Tetragonal YInSbAsO8 from first principles

This crystal was built from YScAs2O8 (I-4m2) by replacing 50% of the As by Sb in an ordered pattern, then replacing Sc by In.

How was it computed?
We optimised the atoms and lattice with plane-wave r2SCAN in our DFT code, keeping the symmetry. We then ran the hybrid HSE06 (VASP) on the result. For comparison we relaxed it with PBEsol (our DFT code).

Computing times, on virtual CPUs of a shared AMD EPYC server
Method | k-points | One run
r2SCAN (our DFT code) | 6×6×6 | 78 s on 1 CPU
PBEsol (our DFT code) | 6×6×6 | 40 s on 1 CPU
r2SCAN+D3(BJ)-ATM+SOC (our DFT code) | 6×6×6 | 1.9 min on 1 CPU
TASK (VASP) | 6×6×6 | not given
HSE06 (VASP) | 3×3×3 | not given
HISS (our DFT code) | 3×3×3 | 65 s on 1 CPU
HSE06+BSE (VASP) | 5×5×5 | not given
One run is the wall time to compute the 12-atom cell from scratch, at fixed geometry with those k-points, plus any analysis of its bands, orbitals and charges, which differs between methods. The time of a method with +BSE in its name includes its semilocal bands and screening, but not the run whose gap it borrows.

Spin-orbit coupling is left out of the properties listed below, though the crystal holds Sb.

Where are the atoms?
The crystal is tetragonal (I-4m2). Its primitive cell in extended XYZ format, in Å:
12
Lattice="-3.4925 3.4925 3.2682 3.4925 -3.4925 3.2682 3.4925 3.4925 -3.2682" pbc="T T T"
O 0 1.364 4.553
O 1.364 0 1.984
O 3.492 2.129 1.285
O 2.129 3.492 -1.285
O 0 2.224 0.521
O -1.268 3.492 2.747
O 0 4.76 0.521
O 1.268 3.492 2.747
In 3.492 0 1.634
Sb 0 0 3.268
As 0 3.492 1.634
Y 0 0 0

Y has 8 O at 2.28 to 2.41 Å; In has 8 O at 2.16 to 2.50 Å; Sb has 4 O at 1.87 Å.

What does the calculation predict?
Property | r2SCAN | HSE06 | PBEsol
Band gap (eV) | 2.41 | 3.48 | 1.72
Formation energy (eV/atom) | −2.016 | n/a | −1.853
Volume per atom (Å³) | 13.29 | n/a | 13.27
Mean static permittivity | 17.9 | n/a | 18.6
Bulk modulus (GPa) | n/a | n/a | 140
Harmonic-mean electron mass (m_e) | 0.345 | n/a | 0.313

In r2SCAN the gap is indirect; the valence edge is mainly O p; the conduction edge is mainly In s, O s and O p. The hybrid HISS in our DFT code disagrees on the band gap, giving 4.49 eV. Excitons were added by the Bethe-Salpeter equation (HSE06+BSE, in VASP), on r2SCAN bands moved rigidly to the gap of HSE06. The equation's k-mesh and limited bands can put its refractive index 5% off, or 10% near the absorption edge. HSE06's gap is often 1 to 3 eV too narrow in a wide-gap crystal, and about 1 eV in a thin film, which puts the excitons too low by as much, and an index up to 15% too high. In HSE06+BSE, the mean refractive index at 589 nm is 2.03.

What is known of its stability?
At 0 K, r2SCAN finds no imaginary vibration at the zone centre.